SrMoPO2 (P4/mmm)

This crystal was modelled from SrMoNO2 (P4/mmm) by replacing N by P.

Structure relaxed by r2SCAN in the program VASP. Also run on that structure: the hybrid HSE06 (VASP). Relaxed separately: the machine-learned potential PET-OMAD-S and SOGGA (VASP).

Computing times, on virtual CPUs of a shared Intel Xeon server
Method | k-points | One run
r2SCAN (VASP) | 9×9×9 | not given
SOGGA (VASP) | 9×9×9 | not given
r2SCAN+rVV10 (VASP) | 9×9×9 | not given
HSE06 (VASP) | 8×8×8 | not given
PET-OMAD-S | n/a | under 1 s on 1 CPU
PBEsol+DMFT (w2dynamics) | 12×12×10 | 8.1 min on 8 CPUs
One run is the wall time to compute the 5-atom cell from scratch, at fixed geometry with those k-points, plus any analysis of its bands, orbitals and charges, which differs between methods. HSE06 (VASP) takes its exact exchange from every second k-point along each axis. DMFT's k-points and times are for primitive cells, which can have fewer atoms, and one run covers its bands and all the iterations of its loop.

A machine-learned potential finds that this structure, once disturbed, distorts and gains at least 84 meV per atom. The formation energy's elemental references include orthorhombic P. HSE06 tends to make a metal's bands too wide and its moments too large, so a GGA is often nearer to measurement. SOGGA is a GGA for solids, which keeps the gradient expansion to second order. The density of states is a broadened average over interpolated bands, and can be 20% or more from the value at the Fermi level itself.

The crystal is tetragonal (P4/mmm). Its primitive cell in POSCAR format:
SrMoPO2
1.0
4.0305 0 0
0 4.0305 0
0 0 4.8233
P O Sr Mo
1 2 1 1
Direct
0.5 0.5 0
0 0.5 0.5
0.5 0 0.5
0 0 0
0.5 0.5 0.5

At 0 K, PET-OMAD-S finds it unstable, with imaginary vibration at the zone centre (down to 101i cm⁻¹).

Property | Method and value
Formation energy (eV/atom) | r2SCAN gives −1.675, SOGGA gives −1.536
Volume per atom (Å³) | r2SCAN gives 15.67, PET-OMAD-S gives 15.35, SOGGA gives 15.26
Bulk modulus (GPa) | PET-OMAD-S gives 148
Density of states at E_F (states/eV per atom) | r2SCAN gives 0.30, HSE06 gives 0.20, SOGGA gives 0.31

It has no band gap in r2SCAN, and the states at the Fermi level are mainly Mo d. It has none in HSE06 either. Dynamical mean-field theory (PBEsol+DMFT in w2dynamics; U = 3.7 eV and J = 0.53 eV on Mo d; a static U of 8 eV on O p and 2 eV on P p) describes the paramagnet at 600 K. Such results depend on U and J, and some true Mott insulators stay metals. The paramagnet is a Fermi liquid. It has a mass enhancement of 1.2 and no large unscreened d moment.